Be4CrAl (P-3m1)

The starting structure is Materials Project mp-1227359.

Method
VASP relaxed the atoms and the lattice in PBE, with PBE PAW potentials (Be, Al, Cr_pv), a 520 eV cutoff, Gaussian smearing of 0.1 eV and 7×7×4 k-points along the computed cell's own vectors. The spins are collinear and spin–orbit coupling is left out, so no moment has an orbital part. An atom's moment is the part within a sphere round it, so the atoms' moments needn't add up to the cell's. In a test, a search of spin orders like the one below ended with antiparallel spins for three in four known antiferromagnets, and with parallel ones for seven in eight ferromagnets.

Computing times, on virtual CPUs of a shared Intel Xeon server
Method | k-points | Work | Runs | Total CPU time
PBE (VASP) | 7×7×4 | 1 cell of 12 atoms, relaxed | 5 | 27 min
A total includes any relaxation, mostly from another method's geometry, and further runs for band edges, spin states, other properties or references, whose cells and meshes can differ.

The PBE formation energy is against the pure elements, each relaxed by the same method, and has no fitted corrections. In a test on known compounds, such values lay typically 0.05 eV per atom from measured enthalpies, and over 0.18 in one case of ten. It doesn't show whether the crystal is stable against other compounds.

Results
Property | Method and value
Net spin moment of the 12-atom cell | PBE gives 0.48 μB
Formation energy | PBE gives −0.116 eV/atom
Volume | PBE gives 9.49 Å³ per atom

In PBE the state given has parallel spins, and no gap or one of under 0.1 eV. Its spins started with sizes of 3 μB on Cr. The crystal was first relaxed from a start with parallel spins, and two other patterns of signs were then tried at that geometry. The first state is the one given. The nearest other had no atom with a moment of 0.1 μB or more, with a net moment of 0.00 μB for this cell, and lay 2 meV per atom of Cr above it. So small a difference leaves the true order open. The relaxation kept the symmetry of the atoms and their starting spins. Any distortions of under 0.02 Å were then averaged out.

Structure
The crystal is trigonal, P-3m1 (No. 164), with a = 4.324 Å, c = 7.036 Å. These and the sites are of the conventional cell, and the computed one has 12 atoms.

Element | Site | Position | Spin moment in PBE (μB)
Be | 1a | 0, 0, 0 | 0.01
Be | 1b | 0, 0, 1/2 | −0.01
Be | 6i | 0.1683, 0.3367, 0.2595 | 0.00
Al | 2d | 2/3, 1/3, 0.0783 | 0.00
Cr | 2d | 2/3, 1/3, 0.4475 | 0.22